Tetragonal Mo9CoB6 from first principles

The starting structure is that of Cr9FeB6 (I4/m), with Fe replaced by Co, and Cr replaced by Mo.

Method
VASP relaxed the atoms and the lattice in PBE, with PBE PAW potentials (B, Co, Mo_pv), a 520 eV cutoff, Gaussian smearing of 0.1 eV and 6×6×6 k-points along the computed cell's own vectors. The spins are collinear and spin–orbit coupling is left out, so no moment has an orbital part. An atom's moment is the part within a sphere round it, so the atoms' moments needn't add up to the cell's.

Computing times, on virtual CPUs of a shared Intel Xeon server
Method | k-points | Work | Runs | Total CPU time
PBE (VASP) | 6×6×6 | 1 cell of 16 atoms, relaxed | 2 | 59 min
A total includes any relaxation, mostly from another method's geometry, and further runs for band edges, spin states, other properties or references, whose cells and meshes can differ.

The PBE formation energy is against the pure elements, each relaxed by the same method, and has no fitted corrections. In a test on known compounds, such values lay typically 0.05 eV per atom from measured enthalpies, and over 0.18 in one case of ten. It doesn't show whether the crystal is stable against other compounds.

Structure
The crystal is tetragonal, I4/m (No. 87), with a = 5.757 Å, c = 11.062 Å. These and the sites are of the conventional cell, and the computed one has 16 atoms.

Element | Site | Position | Spin moment in PBE (μB)
B | 8h | 0.1114, 0.3757, 0 | 0.00
B | 4e | 0, 0, 0.2616 | 0.00
Co | 2a | 0, 0, 0 | 0.00
Mo | 16i | 0.3234, 0.1679, 0.1453 | 0.00
Mo | 2b | 0, 0, 1/2 | 0.00

Results
Property | Method and value
Net spin moment of the 16-atom cell | PBE gives 0.00 μB
Formation energy | PBE gives −0.375 eV/atom
Volume | PBE gives 11.46 Å³ per atom

In PBE the state given has no atom with a moment of 0.1 μB or more, and no gap or one of under 0.1 eV. Its spins started with sizes of 2.5 μB on Co. The crystal was relaxed from a start with parallel spins. No antiparallel start was tried, and one might keep its moments. The relaxation kept the symmetry of the atoms and their starting spins. Any distortions of under 0.02 Å were then averaged out.